Relaxed structures: Sr2ZrSnO6

Biaxial strain was applied to Sr2ZrSnO6 in the (001) plane. Positive strain is tensile. The atoms and the rest of the lattice relaxed, so that the only stress is the imposed one.

Sr2ZrSnO6 (I4/m), -0.75% biaxial strain in the (001) plane, relaxed in r2SCAN (VASP):
{"group": "I4/m", "cell": {"a": 5.699, "c": 8.315}, "sites": [["O", "4e", 0, 0, 0.2513], ["O", "8h", 0.1945, 0.698, 0.5], ["Sn", "2b", 0, 0, 0.5], ["Sr", "4d", 0, 0.5, 0.25], ["Zr", "2a", 0, 0, 0]]}

Sr2ZrSnO6 (I4/m), -0.75% biaxial strain in the (001) plane, relaxed in PBEsol (VASP):
{"group": "I4/m", "cell": {"a": 5.677, "c": 8.296}, "sites": [["O", "4e", 0, 0, 0.2506], ["O", "8h", 0.1919, 0.6943, 0.5], ["Sn", "2b", 0, 0, 0.5], ["Sr", "4d", 0, 0.5, 0.25], ["Zr", "2a", 0, 0, 0]]}

Sr2ZrSnO6 (I4/m), +0.75% biaxial strain in the (001) plane, relaxed in PBEsol (VASP):
{"group": "I4/m", "cell": {"a": 5.763, "c": 8.222}, "sites": [["O", "4e", 0, 0, 0.2509], ["O", "8h", 0.1966, 0.6984, 0.5], ["Sn", "2b", 0, 0, 0.5], ["Sr", "4d", 0, 0.5, 0.25], ["Zr", "2a", 0, 0, 0]]}

Sr2ZrSnO6 (I4/m), +1.5% biaxial strain in the (001) plane, relaxed in PBEsol (VASP):
{"group": "I4/m", "cell": {"a": 5.806, "c": 8.188}, "sites": [["O", "4e", 0, 0, 0.2511], ["O", "8h", 0.1987, 0.7003, 0.5], ["Sn", "2b", 0, 0, 0.5], ["Sr", "4d", 0, 0.5, 0.25], ["Zr", "2a", 0, 0, 0]]}

Sr2ZrSnO6 (I4/m), +1.5% biaxial strain in the (001) plane, other dimensions held, relaxed in r2SCAN (VASP):
{"group": "I4/m", "cell": {"a": 5.829, "c": 8.277}, "sites": [["O", "4e", 0, 0, 0.2515], ["O", "8h", 0.2013, 0.7043, 0.5], ["Sn", "2b", 0, 0, 0.5], ["Sr", "4d", 0, 0.5, 0.25], ["Zr", "2a", 0, 0, 0]]}

Sr2ZrSnO6 (I4/m), +1.5% biaxial strain in the (001) plane, other dimensions held, relaxed in PBEsol (VASP):
{"group": "I4/m", "cell": {"a": 5.806, "c": 8.258}, "sites": [["O", "4e", 0, 0, 0.2509], ["O", "8h", 0.1985, 0.7, 0.5], ["Sn", "2b", 0, 0, 0.5], ["Sr", "4d", 0, 0.5, 0.25], ["Zr", "2a", 0, 0, 0]]}
